Tetragonal Zr2CoAu3 from first principles

Zr2CoAu3 was built from Zr2PdAu3 (P4mm) by replacing Pd by Co.

Structure relaxed by r2SCAN in the program VASP. Relaxed separately: PBEsol (VASP) and the machine-learned potential MACE-MPA-0.

Computing times, on virtual CPUs of a shared AMD EPYC server
Method | k-points | One run
r2SCAN (VASP) | 10×10×4 | not given
PBEsol (VASP) | 10×10×4 | not given
mBEEF (VASP) | 10×10×4 | not given
MACE-MPA-0 | n/a | under 1 s on 1 CPU
PBEsol+DMFT (w2dynamics) | 12×12×6 | 11 min on 8 CPUs
One run is the wall time to compute the 6-atom cell from scratch, at fixed geometry with those k-points, plus any analysis of its bands, orbitals and charges, which differs between methods. DMFT's k-points and times are for primitive cells, which can have fewer atoms, and one run covers its bands and all the iterations of its loop.

r2SCAN tends to overstate a metal's moments. The density of states is a broadened average over interpolated bands, and can be 20% or more from the value at the Fermi level itself. Bulk Zr2CoAu3 was computed with parallel spins. At its relaxed geometry under PBEsol, one antiparallel start ends about 40 meV per magnetic atom higher, and no other order was tried. That test may not hold for r2SCAN, which finds much larger moments.

The crystal is tetragonal (P4mm). Its primitive cell in POSCAR format:
Zr2CoAu3
1.0
3.5127 0 0
0 3.5127 0
0 0 8.6431
Zr Co Au
2 1 3
Direct
0 0 0.0067
0.5 0.5 0.4858
0 0 0.3237
0 0 0.655
0.5 0.5 0.1708
0.5 0.5 0.8328

At 0 K, MACE-MPA-0 finds no imaginary vibration in a supercell of 24 atoms.

Property | r2SCAN | PBEsol | MACE-MPA-0
Formation energy (eV/atom) | −0.523 | −0.514 | −0.455
Spin moment per atom (μB) | 0.12 | 0.11 | n/a
Volume per atom (Å³) | 17.77 | 17.21 | 18.05
Bulk modulus (GPa) | n/a | n/a | 159
Density of states at E_F (states/eV per atom) | 0.34 | 0.55 | n/a

It has no band gap in r2SCAN. The force field EAM has no result, as it relaxes the parent to another structure. Dynamical mean-field theory (PBEsol+DMFT in w2dynamics; U = 7.3 eV and J = 0.88 eV on Co d) describes the paramagnet at 600 K. Such results depend on U and J. The paramagnet is a metal whose quasiparticles are damped, so its mass enhancement is rough. It has a mass enhancement of 2.0 and no large unscreened d moment.